Relaxed structures: ZrTi3Ru2

In ZrTi3Ru2, one Ti atom in 12 (13-fold site) was replaced by Mg or W. All runs used one cell of 24 atoms, in which the atoms and the lattice relaxed.

ZrTi3Ru2 (P4/mmm), relaxed in r2SCAN:
{"group": "P4/mmm", "cell": {"a": 3.086, "c": 10.175}, "sites": [["Ru", "2g", 0, 0, 0.3489], ["Ti", "1d", 0.5, 0.5, 0.5], ["Ti", "2h", 0.5, 0.5, 0.202], ["Zr", "1a", 0, 0, 0]]}

ZrTi3Ru2 (P4/mmm), relaxed in PBEsol:
{"group": "P4/mmm", "cell": {"a": 3.062, "c": 10.048}, "sites": [["Ru", "2g", 0, 0, 0.3477], ["Ti", "1d", 0.5, 0.5, 0.5], ["Ti", "2h", 0.5, 0.5, 0.1999], ["Zr", "1a", 0, 0, 0]]}

Mg substituting for Ti (13-fold site) in ZrTi3Ru2 (P4/mmm), 1 in 12, relaxed in r2SCAN:
{"group": "I4mm", "cell": {"a": 6.174, "c": 20.564}, "sites": [["Mg", "2a", 0, 0, 0.3517], ["Ru", "8c", 0.2465, 0.2465, 0.9262], ["Ru", "8c", 0.2497, 0.2497, 0.5752], ["Ti", "2a", 0, 0, 0.1468], ["Ti", "2a", 0, 0, 0.4985], ["Ti", "2a", 0, 0, 0.6478], ["Ti", "2a", 0, 0, 0.8514], ["Ti", "2a", 0, 0, 0.9997], ["Ti", "4b", 0, 0.5, 0.0007], ["Ti", "4b", 0, 0.5, 0.1482], ["Ti", "4b", 0, 0.5, 0.3555], ["Zr", "8c", 0.2471, 0.2471, 0.7473]]}

Mg substituting for Ti (13-fold site) in ZrTi3Ru2 (P4/mmm), 1 in 12, relaxed in PBEsol:
{"group": "I4mm", "cell": {"a": 6.127, "c": 20.274}, "sites": [["Mg", "2a", 0, 0, 0.3509], ["Ru", "8c", 0.2461, 0.2461, 0.9258], ["Ru", "8c", 0.2495, 0.2495, 0.576], ["Ti", "2a", 0, 0, 0.1478], ["Ti", "2a", 0, 0, 0.4984], ["Ti", "2a", 0, 0, 0.6492], ["Ti", "2a", 0, 0, 0.8496], ["Ti", "2a", 0, 0, 0.9996], ["Ti", "4b", 0, 0.5, 0.0004], ["Ti", "4b", 0, 0.5, 0.1492], ["Ti", "4b", 0, 0.5, 0.3535], ["Zr", "8c", 0.2486, 0.2486, 0.7478]]}

W substituting for Ti (13-fold site) in ZrTi3Ru2 (P4/mmm), 1 in 12, relaxed in r2SCAN:
{"group": "I4mm", "cell": {"a": 6.179, "c": 20.279}, "sites": [["Ru", "8c", 0.2486, 0.2486, 0.4237], ["Ru", "8c", 0.2496, 0.2496, 0.0754], ["Ti", "2a", 0, 0, 0.0018], ["Ti", "2a", 0, 0, 0.1508], ["Ti", "2a", 0, 0, 0.4998], ["Ti", "2a", 0, 0, 0.6486], ["Ti", "2a", 0, 0, 0.8525], ["Ti", "4b", 0, 0.5, 0.0004], ["Ti", "4b", 0, 0.5, 0.1493], ["Ti", "4b", 0, 0.5, 0.3511], ["W", "2a", 0, 0, 0.3458], ["Zr", "8c", 0.2488, 0.2488, 0.7506]]}

W substituting for Ti (13-fold site) in ZrTi3Ru2 (P4/mmm), 1 in 12, relaxed in PBEsol:
{"group": "I4mm", "cell": {"a": 6.136, "c": 20.023}, "sites": [["Ru", "8c", 0.2489, 0.2489, 0.4233], ["Ru", "8c", 0.2496, 0.2496, 0.0761], ["Ti", "2a", 0, 0, 0.0018], ["Ti", "2a", 0, 0, 0.1519], ["Ti", "2a", 0, 0, 0.4997], ["Ti", "2a", 0, 0, 0.6493], ["Ti", "2a", 0, 0, 0.8514], ["Ti", "4b", 0, 0.5, 0.0004], ["Ti", "4b", 0, 0.5, 0.1503], ["Ti", "4b", 0, 0.5, 0.3501], ["W", "2a", 0, 0, 0.345], ["Zr", "8c", 0.2483, 0.2483, 0.7505]]}
